Relaxed structures: YRu2P2

Films of YRu2P2 with (100) faces were cut to different thicknesses. Each has the bulk's composition, and bare surfaces. The in-plane lattice was held at the bulk's, and all atoms relaxed.

The (100) surface of YRu2P2 (I4/mmm), 4.0 Å film, relaxed in PBEsol:
10
Lattice="9.4942 0 0 0 4.0079 0 0 0 15.0043" pbc="T T F"
P 1.234 2.004 6.464
P 8.261 2.004 6.464
Ru 2.302 0 6.576
Ru 7.192 0 6.576
Y 4.747 2.004 6.744
Y 0 0 8.26
Ru 2.445 2.004 8.429
Ru 7.049 2.004 8.429
P 3.514 0 8.54
P 5.981 0 8.54

The (100) surface of YRu2P2 (I4/mmm), 6.0 Å film, relaxed in PBEsol:
15
Lattice="9.4942 0 0 0 4.0079 0 0 0 17.0085" pbc="T T F"
P 1.226 2.004 6.436
P 8.268 2.004 6.436
Ru 2.318 0 6.576
Ru 7.176 0 6.576
Y 4.747 2.004 6.612
Y 0 0 8.504
P 3.486 0 8.504
P 6.008 0 8.504
Ru 2.356 2.004 8.504
Ru 7.138 2.004 8.504
Ru 2.318 0 10.433
Ru 7.176 0 10.433
Y 4.747 2.004 10.396
P 1.226 2.004 10.573
P 8.268 2.004 10.573

The (100) surface of YRu2P2 (I4/mmm), 8.0 Å film, relaxed in PBEsol:
20
Lattice="9.4942 0 0 0 4.0079 0 0 0 19.0128" pbc="T T F"
P 1.224 2.004 6.428
P 8.271 2.004 6.428
Ru 2.31 0 6.575
Ru 7.184 0 6.575
Y 4.747 2.004 6.632
Y 0 0 8.447
P 3.519 0 8.481
P 5.976 0 8.481
Ru 2.359 2.004 8.511
Ru 7.136 2.004 8.511
Ru 2.389 0 10.502
Ru 7.106 0 10.502
P 1.228 2.004 10.532
P 8.266 2.004 10.532
Y 4.747 2.004 10.565
Y 0 0 12.38
Ru 2.437 2.004 12.438
Ru 7.057 2.004 12.438
P 3.524 0 12.584
P 5.971 0 12.584

The (100) surface of YRu2P2 (I4/mmm), 10.0 Å film, relaxed in PBEsol:
25
Lattice="9.4942 0 0 0 4.0079 0 0 0 21.017" pbc="T T F"
P 1.281 2.004 6.401
P 8.213 2.004 6.401
Ru 2.351 0 6.585
Ru 7.143 0 6.585
Y 4.747 2.004 6.579
Y 0 0 8.387
P 3.524 0 8.507
P 5.97 0 8.507
Ru 2.362 2.004 8.518
Ru 7.132 2.004 8.518
Ru 2.345 0 10.509
Ru 7.149 0 10.509
P 1.17 2.004 10.509
Y 4.747 2.004 10.509
P 8.324 2.004 10.509
P 3.524 0 12.51
P 5.97 0 12.51
Ru 2.362 2.004 12.499
Ru 7.132 2.004 12.499
Y 0 0 12.63
Ru 2.351 0 14.432
Ru 7.143 0 14.432
Y 4.747 2.004 14.438
P 1.281 2.004 14.616
P 8.213 2.004 14.616
